Relaxed structures: Cd4SnSe4Te

In Cd4SnSe4Te, every Cd atom was replaced by Mg, Zn or Hg. Each began in the structure of Cd4SnSe4Te, and the atoms and the lattice relaxed within its symmetry.

Cd4SnSe4Te (R3m), unstable to distortion according to a learned potential, relaxed in PBEsol (SIESTA):
{"group": "R3m", "cell": {"a": 4.092, "c": 49.899}, "sites": [["Cd", "3a", 0, 0, 0.2007], ["Cd", "3a", 0, 0, 0.5969], ["Cd", "3a", 0, 0, 0.8043], ["Cd", "3a", 0, 0, 0.9936], ["Se", "3a", 0, 0, 0.1057], ["Se", "3a", 0, 0, 0.2967], ["Se", "3a", 0, 0, 0.5019], ["Se", "3a", 0, 0, 0.8993], ["Sn", "3a", 0, 0, 0.4034], ["Te", "3a", 0, 0, 0.6975]]}

Mg4SnSe4Te (R3m), relaxed in PBEsol (SIESTA):
{"group": "R3m", "cell": {"a": 4.004, "c": 49.707}, "sites": [["Mg", "3a", 0, 0, 0.2008], ["Mg", "3a", 0, 0, 0.5966], ["Mg", "3a", 0, 0, 0.8049], ["Mg", "3a", 0, 0, 0.9926], ["Se", "3a", 0, 0, 0.1084], ["Se", "3a", 0, 0, 0.2953], ["Se", "3a", 0, 0, 0.5035], ["Se", "3a", 0, 0, 0.8994], ["Sn", "3a", 0, 0, 0.4033], ["Te", "3a", 0, 0, 0.6952]]}

Hg4SnSe4Te (R3m), unstable to distortion according to a learned potential, relaxed in PBEsol (SIESTA):
{"group": "R3m", "cell": {"a": 4.113, "c": 49.777}, "sites": [["Hg", "3a", 0, 0, 0.201], ["Hg", "3a", 0, 0, 0.5971], ["Hg", "3a", 0, 0, 0.8048], ["Hg", "3a", 0, 0, 0.9936], ["Se", "3a", 0, 0, 0.1042], ["Se", "3a", 0, 0, 0.2971], ["Se", "3a", 0, 0, 0.5013], ["Se", "3a", 0, 0, 0.8992], ["Sn", "3a", 0, 0, 0.4033], ["Te", "3a", 0, 0, 0.6984]]}

Hg4SnSe4Te (R3m), held on the lattice of Cd4SnSe4Te, relaxed in PBE (VASP):
{"group": "R3m", "cell": {"a": 4.152, "c": 50.925}, "sites": [["Hg", "3a", 0, 0, 0.0062], ["Hg", "3a", 0, 0, 0.1952], ["Hg", "3a", 0, 0, 0.4028], ["Hg", "3a", 0, 0, 0.7989], ["Se", "3a", 0, 0, 0.1008], ["Se", "3a", 0, 0, 0.4997], ["Se", "3a", 0, 0, 0.7018], ["Se", "3a", 0, 0, 0.8981], ["Sn", "3a", 0, 0, 0.5968], ["Te", "3a", 0, 0, 0.2998]]}

Hg4SnSe4Te (R3m), held on the lattice of Cd4SnSe4Te, relaxed in PBEsol (SIESTA):
{"group": "R3m", "cell": {"a": 4.092, "c": 49.9}, "sites": [["Hg", "3a", 0, 0, 0.201], ["Hg", "3a", 0, 0, 0.5971], ["Hg", "3a", 0, 0, 0.8047], ["Hg", "3a", 0, 0, 0.9937], ["Se", "3a", 0, 0, 0.1041], ["Se", "3a", 0, 0, 0.2971], ["Se", "3a", 0, 0, 0.5013], ["Se", "3a", 0, 0, 0.8992], ["Sn", "3a", 0, 0, 0.4033], ["Te", "3a", 0, 0, 0.6985]]}
